Relaxed structures: Nb3TeI7

Sheets with different numbers of (0001) layers were taken from layered Nb3TeI7, stacked as in the bulk. Each sheet stands free in vacuum, and its atoms and in-plane lattice relaxed.

Nb3TeI7 (P3m1), relaxed in rVV10:
{"group": "P3m1", "cell": {"a": 7.753, "c": 6.94}, "sites": [["I", "1b", "1/3", "2/3", 0.7818], ["I", "3d", 0.3399, 0.1699, 0.7326], ["I", "3d", 0.5013, 0.0027, 0.2269], ["Nb", "3d", 0.1321, 0.2642, 0], ["Te", "1a", 0, 0, 0.3022]]}

A sheet of Nb3TeI7 (P3m1), 1 layer, relaxed in r2SCAN+D3(BJ):
11
Lattice="7.6753 0 0 -3.8377 6.647 0 0 0 16.9531" pbc="T T F"
Te 0 0 6.507
I 3.838 0.022 7.057
I 1.938 3.312 7.057
I 5.737 3.312 7.057
Nb 0 1.756 8.584
Nb -2.317 5.769 8.584
Nb 2.317 5.769 8.584
I 0 4.431 10.066
I 1.933 1.116 10.446
I 5.742 1.116 10.446
I 3.838 4.415 10.446

A sheet of Nb3TeI7 (P3m1), 1 layer, relaxed in rVV10:
11
Lattice="7.743 0 0 -3.8715 6.7056 0 0 0 16.9531" pbc="T T F"
Te 0 0 6.466
I 3.872 0.029 7.036
I 1.961 3.338 7.036
I 5.782 3.338 7.036
Nb 0 1.771 8.583
Nb -2.337 5.82 8.583
Nb 2.337 5.82 8.583
I 0 4.47 10.088
I 1.957 1.13 10.474
I 5.786 1.13 10.474
I 3.871 4.446 10.474

A sheet of Nb3TeI7 (P3m1), 2 layers, relaxed in r2SCAN+D3(BJ):
22
Lattice="7.6717 0 0 -3.8359 6.6439 0 0 0 23.8929" pbc="T T F"
Te 0 0 6.485
I 3.836 0.019 7.032
I 1.935 3.312 7.032
I 5.737 3.312 7.032
Nb 0 1.754 8.562
Nb -2.317 5.767 8.562
Nb 2.317 5.767 8.562
I 0 4.429 10.058
I 1.945 1.123 10.406
I 5.727 1.123 10.406
I 3.836 4.398 10.406
Te 0 0 13.487
I 3.836 0.02 14.018
I 1.935 3.312 14.018
I 5.736 3.312 14.018
Nb 0 1.757 15.551
Nb -2.315 5.766 15.551
Nb 2.315 5.766 15.551
I 0 4.429 17.03
I 1.935 1.117 17.411
I 5.737 1.117 17.411
I 3.836 4.41 17.411

A sheet of Nb3TeI7 (P3m1), 2 layers, relaxed in rVV10:
22
Lattice="7.7467 0 0 -3.8734 6.7089 0 0 0 23.8929" pbc="T T F"
Te 0 0 6.453
I 3.873 0.025 7.019
I 1.958 3.342 7.019
I 5.788 3.342 7.019
Nb 0 1.771 8.569
Nb -2.34 5.824 8.569
Nb 2.34 5.824 8.569
I 0 4.473 10.098
I 1.974 1.139 10.44
I 5.773 1.139 10.44
I 3.873 4.43 10.44
Te 0 0 13.442
I 3.873 0.026 13.986
I 1.959 3.342 13.986
I 5.788 3.342 13.986
Nb 0 1.774 15.543
Nb -2.337 5.822 15.543
Nb 2.337 5.822 15.543
I 0 4.473 17.045
I 1.96 1.132 17.431
I 5.786 1.132 17.431
I 3.873 4.445 17.431

A sheet of Nb3TeI7 (P3m1), 3 layers, relaxed in r2SCAN+D3(BJ):
33
Lattice="7.6708 0 0 -3.8354 6.6431 0 0 0 30.8327" pbc="T T F"
Te 0 0 6.467
I 3.835 0.018 7.014
I 1.934 3.312 7.014
I 5.737 3.312 7.014
Nb 0 1.755 8.545
Nb -2.316 5.766 8.545
Nb 2.316 5.766 8.545
I 0 4.429 10.04
I 1.944 1.122 10.387
I 5.727 1.122 10.387
I 3.835 4.398 10.387
Te 0 0 13.466
I 3.835 0.016 13.99
I 1.931 3.314 13.99
I 5.739 3.314 13.99
Nb 0 1.755 15.53
Nb -2.316 5.766 15.53
Nb 2.316 5.766 15.53
I 0 4.429 17.02
I 1.946 1.124 17.368
I 5.725 1.124 17.368
I 3.835 4.396 17.368
Te 0 0 20.447
I 3.835 0.02 20.976
I 1.935 3.312 20.976
I 5.736 3.312 20.976
Nb 0 1.754 22.513
Nb -2.316 5.766 22.513
Nb 2.316 5.766 22.513
I 0 4.429 23.989
I 1.936 1.118 24.372
I 5.735 1.118 24.372
I 3.835 4.408 24.372

A sheet of Nb3TeI7 (P3m1), 3 layers, relaxed in rVV10:
33
Lattice="7.7483 0 0 -3.8742 6.7102 0 0 0 30.8327" pbc="T T F"
Te 0 0 6.448
I 3.874 0.024 7.013
I 1.958 3.343 7.013
I 5.79 3.343 7.013
Nb 0 1.773 8.564
Nb -2.339 5.824 8.564
Nb 2.339 5.824 8.564
I 0 4.473 10.09
I 1.973 1.139 10.432
I 5.775 1.139 10.432
I 3.874 4.432 10.432
Te 0 0 13.432
I 3.874 0.02 13.964
I 1.955 3.345 13.964
I 5.794 3.345 13.964
Nb 0 1.773 15.532
Nb -2.339 5.824 15.532
Nb 2.339 5.824 15.532
I 0 4.473 17.052
I 1.977 1.141 17.394
I 5.772 1.141 17.394
I 3.874 4.428 17.394
Te 0 0 20.391
I 3.874 0.025 20.931
I 1.959 3.343 20.931
I 5.789 3.343 20.931
Nb 0 1.771 22.493
Nb -2.34 5.825 22.493
Nb 2.34 5.825 22.493
I 0 4.473 23.992
I 1.962 1.133 24.379
I 5.786 1.133 24.379
I 3.874 4.444 24.379
